Relaxed structures: Na3P

Films of Na3P with (10-10) faces were cut to different thicknesses. Each has the bulk's composition, and bare surfaces. The in-plane lattice was held at the bulk's, and all atoms relaxed.

The (10-10) surface of Na3P (P63/mmc), 4.3 Å film, relaxed in r2SCAN (VASP):
8
Lattice="4.9172 0 0 0 8.7602 0 0 0 15.8456" pbc="T T F"
Na 2.459 2.19 6.536
Na 0 4.79 6.511
Na 0 8.351 6.511
P 0 2.19 7.283
P 0 6.57 8.563
Na 0 0.41 9.335
Na 0 3.97 9.335
Na 2.459 6.57 9.309

The (10-10) surface of Na3P (P63/mmc), 4.3 Å film, relaxed in PBEsol (GPAW):
8
Lattice="4.9266 0 0 0 8.7741 0 0 0 15.8456" pbc="T T F"
Na 2.463 2.194 6.541
Na 0 4.804 6.512
Na 0 8.357 6.512
P 0 2.194 7.275
P 0 6.581 8.571
Na 0 0.417 9.333
Na 0 3.97 9.333
Na 2.463 6.581 9.305

The (10-10) surface of Na3P (P63/mmc), 8.5 Å film, relaxed in r2SCAN (VASP):
16
Lattice="4.9172 0 0 0 8.7602 0 0 0 20.1139" pbc="T T F"
Na 0 4.741 6.397
Na 0 8.399 6.397
P 0 2.19 7.002
Na 2.459 6.57 7.848
Na 2.459 2.19 7.895
P 0 6.57 8.966
Na 0 0.674 9.4
Na 0 3.707 9.4
Na 2.459 5.054 10.713
Na 2.459 8.087 10.713
P 2.459 2.19 11.148
Na 0 6.57 12.219
Na 0 2.19 12.266
P 2.459 6.57 13.111
Na 2.459 0.361 13.717
Na 2.459 4.019 13.717

The (10-10) surface of Na3P (P63/mmc), 8.5 Å film, relaxed in PBEsol (GPAW):
16
Lattice="4.9266 0 0 0 8.7741 0 0 0 20.1139" pbc="T T F"
Na 0 4.75 6.434
Na 0 8.412 6.434
P 0 2.194 7.024
Na 2.463 6.581 7.847
Na 2.463 2.194 7.914
P 0 6.581 8.955
Na 0 0.681 9.422
Na 0 3.706 9.422
Na 2.463 5.068 10.692
Na 2.463 8.093 10.692
P 2.463 2.194 11.159
Na 0 6.581 12.2
Na 0 2.194 12.267
P 2.463 6.581 13.09
Na 2.463 0.363 13.68
Na 2.463 4.025 13.68

The (10-10) surface of Na3P (P63/mmc), 12.8 Å film, relaxed in r2SCAN (VASP):
24
Lattice="4.9172 0 0 0 8.7602 0 0 0 24.3823" pbc="T T F"
Na 0 4.717 6.305
Na 0 8.423 6.305
P 0 2.19 6.928
Na 2.459 2.19 7.912
Na 2.459 6.57 7.953
P 0 6.57 9.128
Na 0 0.723 9.388
Na 0 3.658 9.388
Na 2.459 5.036 10.756
Na 2.459 8.105 10.756
P 2.459 2.19 10.955
Na 0 6.57 12.065
Na 0 2.19 12.318
P 2.459 6.57 13.427
Na 2.459 0.655 13.627
Na 2.459 3.725 13.627
Na 0 5.103 14.994
Na 0 8.038 14.994
P 0 2.19 15.254
Na 2.459 2.19 16.43
Na 2.459 6.57 16.47
P 0 6.57 17.455
Na 0 0.337 18.077
Na 0 4.043 18.077

The (10-10) surface of Na3P (P63/mmc), 12.8 Å film, relaxed in PBEsol (GPAW):
24
Lattice="4.9266 0 0 0 8.7741 0 0 0 24.3823" pbc="T T F"
Na 0 4.744 6.402
Na 0 8.417 6.402
P 0 2.194 6.947
Na 2.463 2.194 7.898
Na 2.463 6.581 7.958
P 0 6.581 9.109
Na 0 0.729 9.415
Na 0 3.658 9.415
Na 2.463 5.042 10.77
Na 2.463 8.12 10.77
P 2.463 2.194 10.971
Na 0 6.581 12.051
Na 0 2.194 12.331
P 2.463 6.581 13.411
Na 2.463 0.655 13.612
Na 2.463 3.733 13.612
Na 0 5.116 14.968
Na 0 8.045 14.968
P 0 2.194 15.273
Na 2.463 2.194 16.425
Na 2.463 6.581 16.484
P 0 6.581 17.435
Na 0 0.357 17.98
Na 0 4.03 17.98

The (10-10) surface of Na3P (P63/mmc), 17.1 Å film, relaxed in r2SCAN (VASP):
32
Lattice="4.9172 0 0 0 8.7602 0 0 0 28.6507" pbc="T T F"
Na 0 4.717 6.299
Na 0 8.423 6.299
P 0 2.19 6.892
Na 2.459 2.19 7.878
Na 2.459 6.57 7.98
P 0 6.57 9.179
Na 0 0.728 9.366
Na 0 3.653 9.366
Na 2.459 5.029 10.783
Na 2.459 8.111 10.783
P 2.459 2.19 10.905
Na 0 6.57 12.105
Na 0 2.19 12.266
P 2.459 6.57 13.506
Na 2.459 0.712 13.646
Na 2.459 3.668 13.646
Na 0 5.092 15.004
Na 0 8.048 15.004
P 0 2.19 15.144
Na 2.459 6.57 16.384
Na 2.459 2.19 16.546
P 0 6.57 17.746
Na 0 0.649 17.868
Na 0 3.731 17.868
Na 2.459 5.108 19.284
Na 2.459 8.033 19.284
P 2.459 2.19 19.472
Na 0 2.19 20.67
Na 0 6.57 20.773
P 2.459 6.57 21.759
Na 2.459 0.337 22.351
Na 2.459 4.043 22.351

The (10-10) surface of Na3P (P63/mmc), 17.1 Å film, relaxed in PBEsol (GPAW):
32
Lattice="4.9266 0 0 0 8.7741 0 0 0 28.6507" pbc="T T F"
Na 0 4.738 6.344
Na 0 8.423 6.344
P 0 2.194 6.904
Na 2.463 2.194 7.877
Na 2.463 6.581 7.997
P 0 6.581 9.173
Na 0 0.729 9.384
Na 0 3.658 9.384
Na 2.463 5.031 10.797
Na 2.463 8.13 10.797
P 2.463 2.194 10.915
Na 0 6.581 12.108
Na 0 2.194 12.277
P 2.463 6.581 13.501
Na 2.463 0.706 13.644
Na 2.463 3.681 13.644
Na 0 5.093 15.007
Na 0 8.068 15.007
P 0 2.194 15.15
Na 2.463 6.581 16.374
Na 2.463 2.194 16.543
P 0 6.581 17.736
Na 0 0.644 17.854
Na 0 3.743 17.854
Na 2.463 5.116 19.267
Na 2.463 8.045 19.267
P 2.463 2.194 19.477
Na 0 2.194 20.654
Na 0 6.581 20.774
P 2.463 6.581 21.747
Na 2.463 0.351 22.306
Na 2.463 4.036 22.306
